Relaxed structures: Ga5AlAs6

The amount of Sn in Ga5AlAs6 was varied, by putting it in place of one Ga atom (site 3 of 3) in cells of 36 and 12 atoms. In each cell the atoms and the lattice relaxed.

Sn substituting for Ga (site 3 of 3) in Ga5AlAs6 (Cm), 6.67% Sn, relaxed in PBE (GPAW):
36
Lattice="-1.1859 -6.1515 -6.7224 -1.1859 6.1515 -6.7224 9.4647 0 -6.7211" pbc="T T T"
As 4.732 0 -17.497
Al 7.13 0 -16.779
As 7.161 -3.992 -14.342
As 3.537 -2.051 -14.276
As 0.003 0 -14.313
As 7.107 0 -14.291
As 3.537 2.051 -14.276
As 7.161 3.992 -14.342
Ga 5.895 -2.016 -13.435
Ga 2.353 0 -13.441
Ga 5.895 2.016 -13.435
As 2.35 -4.112 -10.912
As -1.185 -2.034 -10.929
As 5.907 -2.041 -10.922
As 2.365 0 -10.928
As -1.185 2.034 -10.929
As 5.907 2.041 -10.922
As 2.35 4.112 -10.912
Ga 4.701 -4.064 -10.051
Ga 8.287 -2.054 -10.13
Ga 1.183 -2.049 -10.079
Al 4.72 0 -10.122
Ga 1.183 2.049 -10.079
Ga 8.287 2.054 -10.13
Ga 4.701 4.064 -10.051
As 1.179 -2.046 -7.571
As 4.606 0 -7.625
As 1.179 2.046 -7.571
Ga 0.045 -4.103 -6.717
Ga 3.522 -2.08 -6.699
Ga 0.002 0 -6.714
Sn 7.1 0 -6.718
Ga 3.522 2.08 -6.699
Ga 0.045 4.103 -6.717
As 0.019 0 -4.202
Al 2.367 0 -3.355

Sn substituting for Ga (site 3 of 3) in Ga5AlAs6 (Cm), 20% Sn, relaxed in PBE (GPAW):
12
Lattice="2.4034 0 -6.8067 -7.2003 0 0.0053 -3.6002 6.2371 0.0027" pbc="T T T"
Sn -0.003 0 -6.794
Ga -3.593 2.068 -6.78
Ga -7.193 4.169 -6.777
As -3.6 2.059 -4.25
As -7.2 4.178 -4.247
As 0.011 0 -4.094
Al -4.778 0 -3.422
Ga -1.206 2.12 -3.416
Ga -4.806 4.117 -3.413
As -4.931 0 -0.928
As -1.14 2.201 -0.891
As -4.74 4.037 -0.889
